Relaxed structures: BaSr

Films of BaSr were cut with (001), (110), (111) or (311) faces. Each has the bulk's composition, and bare surfaces. The in-plane lattice was held at the bulk's, and all atoms relaxed.

BaSr (Fd-3m), relaxed in r2SCAN:
{"group": "Fd-3m", "origin": 2, "cell": {"a": 9.871}, "sites": [["Ba", "8a", 0.125, 0.125, 0.125], ["Sr", "8b", 0.125, 0.125, 0.625]]}

BaSr (Fd-3m), relaxed in PBEsol:
{"group": "Fd-3m", "origin": 2, "cell": {"a": 9.557}, "sites": [["Ba", "8a", 0.125, 0.125, 0.125], ["Sr", "8b", 0.125, 0.125, 0.625]]}

BaSr (Fd-3m), relaxed in r2SCAN+SOC:
{"group": "Fd-3m", "origin": 2, "cell": {"a": 9.871}, "sites": [["Ba", "8a", 0.125, 0.125, 0.125], ["Sr", "8b", 0.125, 0.125, 0.625]]}

The (001) surface of BaSr (Fd-3m), 9.6 Å film, relaxed in r2SCAN:
8
Lattice="6.9804 0 0 0 6.9804 0 0 0 20.1681" pbc="T T F"
Ba 0 0 6.285
Sr 3.49 3.49 6.487
Sr 0 3.49 8.936
Ba 3.49 0 8.958
Sr 0 0 11.232
Ba 3.49 3.49 11.21
Sr 3.49 0 13.682
Ba 0 3.49 13.883

The (001) surface of BaSr (Fd-3m), 9.6 Å film, relaxed in PBEsol:
8
Lattice="6.7581 0 0 0 6.7581 0 0 0 20.1681" pbc="T T F"
Ba 0 0 6.369
Sr 3.379 3.379 6.582
Ba 3.379 0 8.989
Sr 0 3.379 8.968
Sr 0 0 11.2
Ba 3.379 3.379 11.179
Sr 3.379 0 13.586
Ba 0 3.379 13.799

The (001) surface of BaSr (Fd-3m), 9.6 Å film, relaxed in r2SCAN+SOC:
8
Lattice="6.9799 0 0 0 6.9799 0 0 0 20.1681" pbc="T T F"
Ba 0 0 6.285
Sr 3.49 3.49 6.486
Sr 0 3.49 8.936
Ba 3.49 0 8.958
Sr 0 0 11.233
Ba 3.49 3.49 11.21
Sr 3.49 0 13.682
Ba 0 3.49 13.883

The (110) surface of BaSr (Fd-3m), 10.1 Å film, relaxed in r2SCAN:
12
Lattice="6.9804 0 0 0 9.8718 0 0 0 19.7581" pbc="T T F"
Ba 0 2.482 6.404
Ba 3.49 9.858 6.404
Sr 3.49 4.95 6.603
Sr 0 7.39 6.603
Sr 0 0.032 9.879
Sr 3.49 2.436 9.879
Ba 0 4.907 9.879
Ba 3.49 7.433 9.879
Sr 3.49 4.95 13.155
Sr 0 7.39 13.155
Ba 0 2.482 13.354
Ba 3.49 9.858 13.354

The (110) surface of BaSr (Fd-3m), 10.1 Å film, relaxed in PBEsol:
12
Lattice="6.7581 0 0 0 9.5574 0 0 0 19.7581" pbc="T T F"
Ba 0 2.408 6.47
Ba 3.379 9.539 6.47
Sr 3.379 4.791 6.685
Sr 0 7.156 6.685
Sr 0 0.044 9.879
Sr 3.379 2.346 9.879
Ba 0 4.74 9.879
Ba 3.379 7.207 9.879
Sr 3.379 4.791 13.073
Sr 0 7.156 13.073
Ba 0 2.408 13.288
Ba 3.379 9.539 13.288

The (110) surface of BaSr (Fd-3m), 10.1 Å film, relaxed in r2SCAN+SOC:
12
Lattice="6.9799 0 0 0 9.871 0 0 0 19.7581" pbc="T T F"
Ba 0 2.482 6.405
Ba 3.49 9.857 6.405
Sr 3.49 4.949 6.603
Sr 0 7.39 6.603
Sr 0 0.032 9.879
Sr 3.49 2.436 9.879
Ba 0 4.907 9.879
Ba 3.49 7.432 9.879
Sr 3.49 4.949 13.155
Sr 0 7.39 13.155
Ba 0 2.482 13.354
Ba 3.49 9.857 13.354

The (111) surface of BaSr (Fd-3m), 11.0 Å film, relaxed in r2SCAN:
8
Lattice="6.9804 0 0 -3.4902 6.0452 0 0 0 22.6565" pbc="T T F"
Sr 3.49 2.015 6.45
Ba 0 4.03 7.995
Ba 0 0 9.105
Sr 3.49 2.015 10.51
Sr 0 4.03 12.147
Ba 0 0 13.552
Ba 3.49 2.015 14.662
Sr 0 4.03 16.207

The (111) surface of BaSr (Fd-3m), 11.0 Å film, relaxed in PBEsol:
8
Lattice="6.7581 0 0 -3.3791 5.8527 0 0 0 22.6565" pbc="T T F"
Sr 3.379 1.951 6.563
Ba 0 3.902 8.099
Ba 0 0 9.161
Sr 3.379 1.951 10.521
Sr 0 3.902 12.135
Ba 0 0 13.495
Ba 3.379 1.951 14.558
Sr 0 3.902 16.094

The (111) surface of BaSr (Fd-3m), 11.0 Å film, relaxed in r2SCAN+SOC:
8
Lattice="6.9799 0 0 -3.4899 6.0448 0 0 0 22.6565" pbc="T T F"
Sr 3.49 2.015 6.45
Ba 0 4.03 7.994
Ba 0 0 9.104
Sr 3.49 2.015 10.51
Sr 0 4.03 12.146
Ba 0 0 13.552
Ba 3.49 2.015 14.662
Sr 0 4.03 16.206

The (311) surface of BaSr (Fd-3m), 11.5 Å film, relaxed in r2SCAN:
16
Lattice="6.9804 0 0 -3.4902 11.5758 0 0 0 23.8063" pbc="T T F"
Ba 0 11.166 6.324
Sr 0 6.679 7.171
Sr 0 2.11 7.946
Ba 3.49 9.402 8.548
Ba 3.49 5.018 9.186
Sr 3.49 0.948 10.231
Sr 0 8.447 10.867
Ba 0 4.224 11.518
Ba 3.49 11.561 12.288
Sr 3.49 7.338 12.94
Sr 3.49 3.262 13.575
Ba 0 10.767 14.62
Ba 0 6.383 15.258
Sr 0 2.1 15.86
Sr 3.49 9.106 16.635
Ba 3.49 4.619 17.482

The (311) surface of BaSr (Fd-3m), 11.5 Å film, relaxed in PBEsol:
16
Lattice="6.7581 0 0 -3.3791 11.2071 0 0 0 23.8063" pbc="T T F"
Ba 0 10.863 6.455
Sr 0 6.497 7.264
Sr 0 2.065 8.088
Ba 3.379 9.112 8.612
Ba 3.379 4.873 9.248
Sr 3.379 0.926 10.276
Sr 0 8.183 10.891
Ba 0 4.102 11.556
Ba 3.379 11.181 12.25
Sr 3.379 7.099 12.916
Sr 3.379 3.15 13.53
Ba 0 10.409 14.559
Ba 0 6.17 15.195
Sr 0 2.01 15.719
Sr 3.379 8.786 16.542
Ba 3.379 4.419 17.351

The (311) surface of BaSr (Fd-3m), 11.5 Å film, relaxed in r2SCAN+SOC:
16
Lattice="6.9799 0 0 -3.4899 11.5748 0 0 0 23.8063" pbc="T T F"
Ba 0 11.162 6.326
Sr 0 6.676 7.173
Sr 0 2.109 7.946
Ba 3.49 9.399 8.55
Ba 3.49 5.017 9.186
Sr 3.49 0.947 10.231
Sr 0 8.447 10.867
Ba 0 4.224 11.517
Ba 3.49 11.56 12.289
Sr 3.49 7.337 12.939
Sr 3.49 3.262 13.575
Ba 0 10.767 14.62
Ba 0 6.385 15.256
Sr 0 2.1 15.861
Sr 3.49 9.108 16.633
Ba 3.49 4.621 17.481
